Relaxed structures: BaSr5O6

In BaSr5O6, one O atom in 18 (site 1 of 2) was replaced by H or S. All runs used one cell of 36 atoms, in which the atoms and the lattice relaxed.

BaSr5O6 (C2/m), relaxed in r2SCAN (VASP):
{"group": "C2/m", "cell": {"a": 6.414, "b": 11.109, "c": 6.406, "beta": 109.5}, "sites": [["Ba", "2a", 0, 0, 0], ["O", "4i", 0.2409, 0.5, 0.256], ["O", "8j", 0.2429, 0.3277, 0.7459], ["Sr", "2d", 0, 0.5, 0.5], ["Sr", "4g", 0, 0.3335, 0], ["Sr", "4h", 0, 0.1681, 0.5]]}

BaSr5O6 (C2/m), relaxed in N12 (VASP):
{"group": "C2/m", "cell": {"a": 6.36, "b": 11.018, "c": 6.353, "beta": 109.49}, "sites": [["Ba", "2a", 0, 0, 0], ["O", "4i", 0.2407, 0.5, 0.2557], ["O", "8j", 0.2432, 0.3282, 0.7462], ["Sr", "2d", 0, 0.5, 0.5], ["Sr", "4g", 0, 0.3336, 0], ["Sr", "4h", 0, 0.1688, 0.5]]}

BaSr5O6 (C2/m), relaxed in LDA (SIESTA):
{"group": "C2/m", "cell": {"a": 6.301, "b": 10.913, "c": 6.293, "beta": 109.5}, "sites": [["Ba", "2a", 0, 0, 0], ["O", "4i", 0.2405, 0.5, 0.2559], ["O", "8j", 0.2426, 0.3276, 0.7455], ["Sr", "2d", 0, 0.5, 0.5], ["Sr", "4g", 0, 0.3335, 0], ["Sr", "4h", 0, 0.1678, 0.5]]}

H substituting for O (site 1 of 2) in BaSr5O6 (C2/m), 1 in 18, relaxed in r2SCAN (VASP):
36
Lattice="-1.0827 -5.5608 -6.0448 -1.0827 5.5608 -6.0448 8.5413 0 -6.0452" pbc="T T T"
O 4.188 0 -16.56
H 6.496 0 -13.659
O 6.347 -3.604 -13.626
O 0.041 0 -13.632
O 6.347 3.604 -13.626
Ba 4.19 0 -12.043
O 5.372 -1.907 -10.56
O 2.058 0 -10.557
O 5.372 1.907 -10.56
O 2.153 -3.629 -10.549
O 2.153 3.629 -10.549
Sr -0.015 -3.695 -9.057
Sr 6.336 -3.633 -9.11
Sr 3.182 -1.871 -9.056
Sr 0.06 0 -9.13
Sr 6.397 0 -9.063
Sr 3.182 1.871 -9.056
Sr 6.336 3.633 -9.11
Sr -0.015 3.695 -9.057
O 4.237 -3.65 -7.586
O 0.989 -1.9 -7.588
O 4.335 0 -7.596
O 0.989 1.9 -7.588
O 4.237 3.65 -7.586
Sr 2.131 -3.699 -6.062
Sr 5.324 -1.851 -6.052
Ba 8.53 0 -6.056
Sr 5.324 1.851 -6.052
Sr 2.131 3.699 -6.062
Sr -1.033 -1.925 -5.981
Ba 2.129 0 -6.035
Sr -1.033 1.925 -5.981
O 0.018 -3.655 -4.49
O -0.109 0 -4.522
O 0.018 3.655 -4.49
Sr 4.264 0 -3.028

H substituting for O (site 1 of 2) in BaSr5O6 (C2/m), 1 in 18, relaxed in PBEsol (VASP):
36
Lattice="-1.0737 -5.5169 -5.9973 -1.0737 5.5169 -5.9973 8.4753 0 -5.9987" pbc="T T T"
O 4.161 0 -16.433
H 6.445 0 -13.551
O 6.301 -3.577 -13.518
O 0.037 0 -13.523
O 6.301 3.577 -13.518
Ba 4.16 0 -11.95
O 2.135 -3.604 -10.468
O 5.33 -1.889 -10.477
O 2.047 0 -10.479
O 5.33 1.889 -10.477
O 2.135 3.604 -10.468
Sr 0.06 0 -9.058
Sr -0.014 -3.666 -8.986
Sr 6.289 -3.607 -9.037
Sr 3.158 -1.856 -8.984
Sr 6.348 0 -8.992
Sr 3.158 1.856 -8.984
Sr 6.289 3.607 -9.037
Sr -0.014 3.666 -8.986
O 4.207 -3.625 -7.524
O 0.985 -1.882 -7.529
O 4.299 0 -7.532
O 0.985 1.882 -7.529
O 4.207 3.625 -7.524
Sr 2.114 -3.669 -6.015
Sr 5.283 -1.835 -6.005
Ba 2.113 0 -5.987
Ba 8.464 0 -6.009
Sr 5.283 1.835 -6.005
Sr 2.114 3.669 -6.015
Sr -1.026 -1.908 -5.936
Sr -1.026 1.908 -5.936
O 0.016 -3.628 -4.459
O -0.104 0 -4.489
O 0.016 3.628 -4.459
Sr 4.23 0 -3.005

H substituting for O (site 1 of 2) in BaSr5O6 (C2/m), 1 in 18, relaxed in N12 (VASP):
36
Lattice="-1.0747 -5.5152 -5.995 -1.0747 5.5152 -5.995 8.4691 0 -5.9937" pbc="T T T"
O 4.146 0 -16.43
H 6.432 0 -13.551
O 6.288 -3.57 -13.52
O 0.034 0 -13.521
O 6.288 3.57 -13.52
Ba 4.156 0 -11.937
O 2.133 -3.599 -10.459
O -1.059 -1.879 -10.454
O 5.328 -1.894 -10.471
O 2.039 0 -10.469
O -1.059 1.879 -10.454
O 5.328 1.894 -10.471
O 2.133 3.599 -10.459
Sr 0.059 0 -9.054
Sr -0.018 -3.651 -8.981
Sr 6.279 -3.607 -9.034
Sr 3.155 -1.863 -8.977
Sr 6.341 0 -8.992
Sr 3.155 1.863 -8.977
Sr 6.279 3.607 -9.034
Sr -0.018 3.651 -8.981
O 4.202 -3.628 -7.518
O 0.984 -1.882 -7.518
O 4.299 0 -7.532
O 0.984 1.882 -7.518
O 4.202 3.628 -7.518
Sr 2.115 -3.674 -6.009
Sr 5.279 -1.837 -6.003
Ba 2.113 0 -5.978
Ba 8.452 0 -6.015
Sr 5.279 1.837 -6.003
Sr 2.115 3.674 -6.009
Sr -1.023 -1.913 -5.928
Sr -1.023 1.913 -5.928
O -0.108 0 -4.485
Sr 4.227 0 -3.001

H substituting for O (site 1 of 2) in BaSr5O6 (C2/m), 1 in 18, relaxed in LDA (SIESTA):
36
Lattice="-1.0626 -5.4585 -5.9342 -1.0626 5.4585 -5.9342 8.3855 0 -5.9351" pbc="T T T"
O 4.109 0 -16.258
O 6.231 -3.537 -13.378
O 0.043 0 -13.382
H 6.38 0 -13.409
O 6.231 3.537 -13.378
Ba 4.124 0 -11.83
O 2.114 -3.561 -10.353
O 5.275 -1.874 -10.364
O 2.02 0 -10.366
O 5.275 1.874 -10.364
O 2.114 3.561 -10.353
Sr 0.056 0 -8.961
Sr -0.015 -3.629 -8.892
Sr 6.222 -3.572 -8.941
Sr 3.125 -1.833 -8.891
Sr 6.282 0 -8.895
Sr 3.125 1.833 -8.891
Sr -0.015 3.629 -8.892
Sr 6.222 3.572 -8.941
O 0.971 -1.866 -7.452
O 4.259 0 -7.457
O 0.971 1.866 -7.452
O 4.159 -3.582 -7.449
O 4.159 3.582 -7.449
Sr 2.092 -3.632 -5.951
Sr 2.092 3.632 -5.951
Sr -1.016 -1.888 -5.872
Sr 5.227 -1.816 -5.94
Ba 2.09 0 -5.924
Ba 8.375 0 -5.946
Sr 5.227 1.816 -5.94
Sr -1.016 1.888 -5.872
O 0.019 -3.586 -4.406
O -0.109 0 -4.44
O 0.019 3.586 -4.406
Sr 4.185 0 -2.973

S substituting for O (site 1 of 2) in BaSr5O6 (C2/m), 1 in 18, relaxed in r2SCAN (VASP):
36
Lattice="-1.0739 -5.6113 -6.0999 -1.0739 5.6113 -6.0999 8.6742 0 -6.1366" pbc="T T T"
Ba 6.513 0 -18.293
O 0.107 0 -13.755
S 6.583 0 -13.802
Ba 4.197 0 -12.109
O 2.228 -3.676 -10.675
O -0.963 -1.932 -10.671
O 5.453 -1.918 -10.703
O -0.963 1.932 -10.671
O 5.453 1.918 -10.703
O 2.228 3.676 -10.675
O 2.113 0 -10.649
Sr 0.157 0 -9.265
Sr 6.4 -3.61 -9.222
Sr 3.241 -1.902 -9.15
Sr 6.521 0 -9.187
Sr 3.241 1.902 -9.15
Sr 6.4 3.61 -9.222
Sr 0.014 -3.72 -9.121
Sr 0.014 3.72 -9.121
O 4.293 -3.659 -7.696
O 1.115 -1.96 -7.653
O 7.554 -1.884 -7.687
O 4.399 0 -7.709
O 7.554 1.884 -7.687
O 1.115 1.96 -7.653
O 4.293 3.659 -7.696
Sr 2.183 -3.724 -6.137
Sr 5.41 -1.862 -6.15
Ba 2.149 0 -6.098
Sr 5.41 1.862 -6.15
Sr 2.183 3.724 -6.137
Sr -1.004 -1.981 -5.998
Sr -1.004 1.981 -5.998
O 6.395 0 -4.613
O -0.034 0 -4.495
Sr 4.337 0 -3.084

S substituting for O (site 1 of 2) in BaSr5O6 (C2/m), 1 in 18, relaxed in PBEsol (VASP):
36
Lattice="-1.0653 -5.5666 -6.0525 -1.0653 5.5666 -6.0525 8.6075 0 -6.0894" pbc="T T T"
Ba 6.463 0 -18.148
S 6.532 0 -13.694
O 0.103 0 -13.645
Ba 4.168 0 -12.017
O 2.211 -3.651 -10.593
O -0.955 -1.913 -10.589
O 5.412 -1.898 -10.625
O 2.1 0 -10.568
O -0.955 1.913 -10.589
O 5.412 1.898 -10.625
O 2.211 3.651 -10.593
Sr 0.154 0 -9.191
Sr 6.35 -3.583 -9.149
Sr 3.215 -1.886 -9.078
Sr 6.471 0 -9.116
Sr 3.215 1.886 -9.078
Sr 6.35 3.583 -9.149
Sr 0.012 -3.691 -9.049
Sr 0.012 3.691 -9.049
O 4.265 -3.632 -7.638
O 1.109 -1.941 -7.594
O 7.498 -1.867 -7.628
O 4.363 0 -7.646
O 1.109 1.941 -7.594
O 7.498 1.867 -7.628
O 4.265 3.632 -7.638
Sr 2.165 -3.695 -6.089
Sr 5.368 -1.847 -6.101
Ba 2.131 0 -6.05
Sr 5.368 1.847 -6.101
Sr 2.165 3.695 -6.089
Sr -0.997 -1.964 -5.951
Sr -0.997 1.964 -5.951
O 6.35 0 -4.579
O -0.031 0 -4.465
Sr 4.302 0 -3.06

S substituting for O (site 1 of 2) in BaSr5O6 (C2/m), 1 in 18, relaxed in N12 (VASP):
36
Lattice="-1.0634 -5.5617 -6.0465 -1.0634 5.5617 -6.0465 8.6043 0 -6.0854" pbc="T T T"
Ba 6.463 0 -18.129
S 6.535 0 -13.695
O 0.105 0 -13.641
Ba 4.174 0 -12.006
O 2.216 -3.652 -10.585
O 5.413 -1.894 -10.607
O 2.103 0 -10.562
O 5.413 1.894 -10.607
O 2.216 3.652 -10.585
Sr 0.157 0 -9.191
Sr 6.341 -3.573 -9.131
Sr 3.213 -1.888 -9.069
Sr 6.471 0 -9.099
Sr 3.213 1.888 -9.069
Sr 6.341 3.573 -9.131
Sr 0.01 -3.682 -9.044
Sr 0.01 3.682 -9.044
O 4.262 -3.624 -7.629
O 1.113 -1.937 -7.596
O 7.495 -1.869 -7.62
O 4.373 0 -7.626
O 1.113 1.937 -7.596
O 7.495 1.869 -7.62
O 4.262 3.624 -7.629
Sr 2.164 -3.689 -6.089
Sr 5.368 -1.843 -6.084
Sr 5.368 1.843 -6.084
Sr 2.164 3.689 -6.089
Ba 2.13 0 -6.046
Sr -1.001 -1.956 -5.947
Sr -1.001 1.956 -5.947
O 6.348 0 -4.565
O 0.119 -3.642 -4.547
O -0.043 0 -4.467
O 0.119 3.642 -4.547
Sr 4.299 0 -3.055

S substituting for O (site 1 of 2) in BaSr5O6 (C2/m), 1 in 18, relaxed in LDA (SIESTA):
36
Lattice="-1.054 -5.5077 -5.9878 -1.054 5.5077 -5.9878 8.5162 0 -6.0242" pbc="T T T"
Ba 6.398 0 -17.953
O 0.106 0 -13.498
S 6.468 0 -13.55
Ba 4.121 0 -11.899
O 2.189 -3.605 -10.477
O -0.946 -1.892 -10.462
O 5.354 -1.878 -10.514
O 2.069 0 -10.452
O -0.946 1.892 -10.462
O 5.354 1.878 -10.514
O 2.189 3.605 -10.477
Sr 6.287 -3.546 -9.059
Sr 0.156 0 -9.085
Sr 6.287 3.546 -9.059
Sr 0.012 -3.653 -8.951
Sr 3.183 -1.862 -8.985
Sr 6.4 0 -9.023
Sr 3.183 1.862 -8.985
Sr 0.012 3.653 -8.951
O 4.218 -3.592 -7.559
O 4.32 0 -7.567
O 4.218 3.592 -7.559
O 1.09 -1.923 -7.512
O 7.416 -1.856 -7.549
O 1.09 1.923 -7.512
O 7.416 1.856 -7.549
Sr 2.143 -3.658 -6.02
Sr 5.313 -1.83 -6.039
Ba 2.11 0 -5.985
Sr 5.313 1.83 -6.039
Sr 2.143 3.658 -6.02
Sr -0.985 -1.945 -5.887
Sr -0.985 1.945 -5.887
O 6.281 0 -4.524
O -0.039 0 -4.417
Sr 4.258 0 -3.027
